Ga2Sc4N3P3 (P3m1)

This crystal was modelled from Ga2Al4N3P3 (P3m1; itself made from AlN by substitution) by replacing Al by Sc.

Method
Our DFT code relaxed the cell in r2SCAN, with our DFT code's soft PAW datasets, plane waves to 500 eV, Gaussian smearing of 0.1 eV. A copy was also relaxed with the hybrid HSE06 (our DFT code) and PBEsol (our DFT code).

Computing times, on virtual CPUs of a shared AMD EPYC server
Method | k-points | One run
r2SCAN (our DFT code) | 10×10×2 | 87 s on 1 CPU
r2SCAN (VASP) | 10×10×2 | not given
PBEsol (our DFT code) | 10×10×2 | 61 s on 1 CPU
HSE06 (our DFT code) | 10×10×2 | 92 s on 6 CPUs
HSEsol (our DFT code) | 10×10×2 | 93 s on 6 CPUs
One run is the wall time to compute the 12-atom cell from scratch, at fixed geometry with those k-points, plus any analysis of its bands, orbitals and charges, which differs between methods.

A machine-learned potential finds that this structure, once disturbed, distorts and gains at least 66 meV per atom. The formation energy's elemental references include orthorhombic P.

Structure
data_Ga2Sc4N3P3
_symmetry_space_group_name_H-M 'P3m1'
_symmetry_Int_Tables_number 156
_cell_length_a 3.706
_cell_length_b 3.706
_cell_length_c 18.119
_cell_angle_alpha 90
_cell_angle_beta 90
_cell_angle_gamma 120
loop_
_atom_site_label
_atom_site_fract_x
_atom_site_fract_y
_atom_site_fract_z
N1 0.6667 0.3333 0.33
N2 0.6667 0.3333 0.6057
N3 0.3333 0.6667 0.4667
Sc1 0.6667 0.3333 0.2141
Sc2 0.3333 0.6667 0.3552
Sc3 0.6667 0.3333 0.4919
Sc4 0.3333 0.6667 0.0064
P1 0.3333 0.6667 0.1485
P2 0.6667 0.3333 0.9385
P3 0.3333 0.6667 0.7626
Ga1 0.3333 0.6667 0.6316
Ga2 0.6667 0.3333 0.8087

Properties
Property | r2SCAN | HSE06 | PBEsol
Band gap (eV) | 0.54 | 0.97 | 0.13
Formation energy (eV/atom) | −1.035 | −0.977 | −0.901
Volume per atom (Å³) | 17.96 | 17.95 | 17.60
Harmonic-mean electron mass (m_e) | 0.345 | 0.331 | n/a

In r2SCAN the gap is direct; the valence edge is mainly P p. GAM in the program VASP disagrees on the formation energy, giving −0.513 eV/atom.

Stability
At 0 K, PBEsol finds it unstable, with imaginary vibration at the zone centre (down to 47i cm⁻¹).